Relaxed structures: TaNbP2

Hydrostatic pressure was applied to TaNbP2. The atoms and the lattice relaxed at each pressure.

TaNbP2 (P-6m2), relaxed in r2SCAN:
{"group": "P-6m2", "cell": {"a": 3.325, "c": 6.642}, "sites": [["Nb", "1e", "2/3", "1/3", 0], ["P", "2h", "1/3", "2/3", 0.2506], ["Ta", "1f", "2/3", "1/3", 0.5]]}

TaNbP2 (P-6m2), at 4 GPa, relaxed in r2SCAN:
{"group": "P-6m2", "cell": {"a": 3.298, "c": 6.62}, "sites": [["Nb", "1e", "2/3", "1/3", 0], ["P", "2h", "1/3", "2/3", 0.2505], ["Ta", "1f", "2/3", "1/3", 0.5]]}

TaNbP2 (P-6m2), at 8 GPa, relaxed in r2SCAN:
{"group": "P-6m2", "cell": {"a": 3.273, "c": 6.601}, "sites": [["Nb", "1e", "2/3", "1/3", 0], ["P", "2h", "1/3", "2/3", 0.2503], ["Ta", "1f", "2/3", "1/3", 0.5]]}

TaNbP2 (P-6m2), at 16 GPa, relaxed in r2SCAN:
{"group": "P-6m2", "cell": {"a": 3.228, "c": 6.567}, "sites": [["Nb", "1e", "2/3", "1/3", 0], ["P", "2h", "1/3", "2/3", 0.2501], ["Ta", "1f", "2/3", "1/3", 0.5]]}
